Relaxed structures: HfZr3STe7

One point defect at a time was put into HfZr3STe7: Zr vacancy (site 2 of 3); Zr-on-Te antisite (site 4 of 7). The perfect cell has 48 atoms. Its lattice was held, and the atoms relaxed.

HfZr3STe7 (P3m1), relaxed in rVV10:
{"group": "P3m1", "cell": {"a": 3.973, "c": 26.615}, "sites": [["Hf", "1b", "1/3", "2/3", 0.0037], ["S", "1c", "2/3", "1/3", 0.309], ["Te", "1a", 0, 0, 0.1917], ["Te", "1a", 0, 0, 0.4248], ["Te", "1a", 0, 0, 0.68], ["Te", "1a", 0, 0, 0.9363], ["Te", "1c", "2/3", "1/3", 0.0711], ["Te", "1c", "2/3", "1/3", 0.5618], ["Te", "1c", "2/3", "1/3", 0.817], ["Zr", "1b", "1/3", "2/3", 0.2627], ["Zr", "1b", "1/3", "2/3", 0.4934], ["Zr", "1b", "1/3", "2/3", 0.7485]]}

A neutral Zr vacancy (site 2 of 3) in HfZr3STe7 (P3m1), 48-atom cell, relaxed in rVV10:
47
Lattice="7.9463 0 0 -3.9731 6.8817 0 0 0 26.6154" pbc="T T T"
Te 0.007 2.295 1.699
Te 3.98 2.294 1.698
Te -1.979 5.735 1.699
Te 1.993 5.735 1.699
Te 1.992 1.149 4.888
Te 5.959 1.149 4.888
Te 0.003 4.588 4.898
Te 3.975 4.584 4.888
Zr 0.002 0 6.707
Zr 3.975 0.005 6.722
Zr 1.993 3.438 6.721
Zr 5.959 3.439 6.72
Te 0.002 2.289 8.533
Te -1.989 5.737 8.533
Te 1.993 5.737 8.534
Te 3.976 2.295 8.573
Te -0.007 4.582 11.605
Te 1.964 1.132 11.672
Te 5.996 1.116 11.69
Te 3.966 4.64 11.695
Zr 1.981 3.435 13.442
Zr 5.951 3.434 13.443
Zr -0.006 6.878 13.441
Te -0.004 2.253 15.194
Te -2.008 5.742 15.203
Te 1.964 5.721 15.225
Te 3.966 2.289 15.273
S 1.991 1.145 18.364
S 5.964 1.145 18.365
S 0.004 4.585 18.364
S 3.977 4.586 18.365
Zr -1.982 3.439 19.59
Zr 1.99 3.439 19.59
Zr -3.969 6.88 19.591
Zr 0.004 6.879 19.591
Te 0.004 2.291 21.487
Te 3.977 2.292 21.487
Te -1.983 5.733 21.487
Te 1.991 5.733 21.487
Te 1.993 1.147 24.723
Te 5.967 1.147 24.723
Te 0.007 4.588 24.722
Te 3.98 4.588 24.723
Hf 0.007 0 26.516
Hf 3.98 0 26.516
Hf -1.98 3.441 26.516
Hf 1.993 3.441 26.516

A neutral Zr-on-Te antisite (site 4 of 7) in HfZr3STe7 (P3m1), 48-atom cell, relaxed in rVV10:
{"group": "P3m1", "cell": {"a": 7.946, "c": 26.615}, "sites": [["Hf", "1b", "1/3", "2/3", 0.9977], ["Hf", "3d", 0.3333, 0.1667, 0.9974], ["S", "1c", "2/3", "1/3", 0.6881], ["S", "3d", 0.1667, 0.3335, 0.6882], ["Te", "1a", 0, 0, 0.065], ["Te", "1a", 0, 0, 0.5694], ["Te", "1a", 0, 0, 0.806], ["Te", "1c", "2/3", "1/3", 0.1897], ["Te", "1c", "2/3", "1/3", 0.4337], ["Te", "1c", "2/3", "1/3", 0.93], ["Te", "3d", 0.001, 0.5005, 0.3231], ["Te", "3d", 0.0021, 0.5011, 0.5698], ["Te", "3d", 0.1658, 0.3315, 0.1863], ["Te", "3d", 0.1668, 0.3335, 0.93], ["Te", "3d", 0.1673, 0.3347, 0.4309], ["Te", "3d", 0.5001, 0.0002, 0.806], ["Te", "3d", 0.5002, 0.0004, 0.0651], ["Zr", "1a", 0, 0, 0.3634], ["Zr", "1b", "1/3", "2/3", 0.2537], ["Zr", "1b", "1/3", "2/3", 0.5015], ["Zr", "1b", "1/3", "2/3", 0.7349], ["Zr", "3d", 0.3247, 0.1623, 0.2555], ["Zr", "3d", 0.3333, 0.1666, 0.7348], ["Zr", "3d", 0.335, 0.1675, 0.5019]]}
